Relaxed structures: PbCd3S4

In PbCd3S4, every Pb atom was replaced by Zn or Sn. Each began in the structure of PbCd3S4, and the atoms and the lattice relaxed within its symmetry.

PbCd3S4 (Pm), relaxed in LDA (SIESTA):
{"group": "Pm", "cell": {"a": 6.948, "b": 4.089, "c": 7.084, "beta": 99.24}, "sites": [["Cd", "1a", 0.3592, 0, 0.0148], ["Cd", "1b", 0.1359, 0.5, 0.495], ["Cd", "1b", 0.8699, 0.5, 0.9792], ["Pb", "1a", 0.5936, 0, 0.4613], ["S", "1a", 0.2767, 0, 0.6648], ["S", "1a", 0.726, 0, 0.0962], ["S", "1b", 0.2186, 0.5, 0.1585], ["S", "1b", 0.82, 0.5, 0.6222]]}

ZnCd3S4 (Pm), relaxed in HSE06 (VASP):
{"group": "Pm", "cell": {"a": 6.662, "b": 4.072, "c": 7.095, "beta": 90.08}, "sites": [["Cd", "1a", 0.9996, 0, 0.3401], ["Cd", "1b", 0.501, 0.5, 0.165], ["Cd", "1b", 0.9958, 0.5, 0.8267], ["S", "1a", 0.1463, 0, 0.6686], ["S", "1a", 0.6178, 0, 0.3521], ["S", "1b", 0.1191, 0.5, 0.1637], ["S", "1b", 0.6121, 0.5, 0.8171], ["Zn", "1a", 0.5004, 0, 0.6668]]}

ZnCd3S4 (Pm), relaxed in PBEsol (VASP):
{"group": "Pm", "cell": {"a": 6.604, "b": 4.024, "c": 7.018, "beta": 90.1}, "sites": [["Cd", "1a", 0.9993, 0, 0.341], ["Cd", "1b", 0.5012, 0.5, 0.1642], ["Cd", "1b", 0.9942, 0.5, 0.8264], ["S", "1a", 0.148, 0, 0.6692], ["S", "1a", 0.6179, 0, 0.3531], ["S", "1b", 0.1195, 0.5, 0.1634], ["S", "1b", 0.6114, 0.5, 0.8159], ["Zn", "1a", 0.5005, 0, 0.6668]]}

SnCd3S4 (Pm), relaxed in PBEsol (VASP):
{"group": "Pm", "cell": {"a": 7.081, "b": 4.086, "c": 7.137, "beta": 98.96}, "sites": [["Cd", "1a", 0.3512, 0, 0.0232], ["Cd", "1b", 0.1475, 0.5, 0.5031], ["Cd", "1b", 0.8597, 0.5, 0.9743], ["S", "1a", 0.3013, 0, 0.6682], ["S", "1a", 0.716, 0, 0.096], ["S", "1b", 0.2016, 0.5, 0.1561], ["S", "1b", 0.8183, 0.5, 0.6115], ["Sn", "1a", 0.6044, 0, 0.4595]]}

SnCd3S4 (Pm), relaxed in r2SCAN (VASP):
{"group": "Pm", "cell": {"a": 7.183, "b": 4.11, "c": 7.197, "beta": 98.6}, "sites": [["Cd", "1a", 0.3511, 0, 0.0218], ["Cd", "1b", 0.1479, 0.5, 0.5027], ["Cd", "1b", 0.8607, 0.5, 0.9764], ["S", "1a", 0.2997, 0, 0.6676], ["S", "1a", 0.7135, 0, 0.0947], ["S", "1b", 0.2, 0.5, 0.1548], ["S", "1b", 0.8187, 0.5, 0.6117], ["Sn", "1a", 0.6084, 0, 0.4623]]}

SnCd3S4 (Pm), relaxed in TM (VASP):
{"group": "Pm", "cell": {"a": 6.922, "b": 4.073, "c": 7.252, "beta": 100.92}, "sites": [["Cd", "1a", 0.3741, 0, 0.0204], ["Cd", "1b", 0.1231, 0.5, 0.4871], ["Cd", "1b", 0.8701, 0.5, 0.9699], ["S", "1a", 0.2884, 0, 0.6677], ["S", "1a", 0.7479, 0, 0.1171], ["S", "1b", 0.2254, 0.5, 0.1619], ["S", "1b", 0.7977, 0.5, 0.6122], ["Sn", "1a", 0.5733, 0, 0.4558]]}

SnCd3S4 (Pm), relaxed in LDA (SIESTA):
{"group": "Pm", "cell": {"a": 6.89, "b": 4.027, "c": 7.109, "beta": 100.3}, "sites": [["Cd", "1a", 0.3611, 0, 0.0216], ["Cd", "1b", 0.1371, 0.5, 0.4947], ["Cd", "1b", 0.8629, 0.5, 0.9713], ["S", "1a", 0.2923, 0, 0.669], ["S", "1a", 0.7323, 0, 0.1062], ["S", "1b", 0.2133, 0.5, 0.1586], ["S", "1b", 0.8132, 0.5, 0.614], ["Sn", "1a", 0.5878, 0, 0.4566]]}
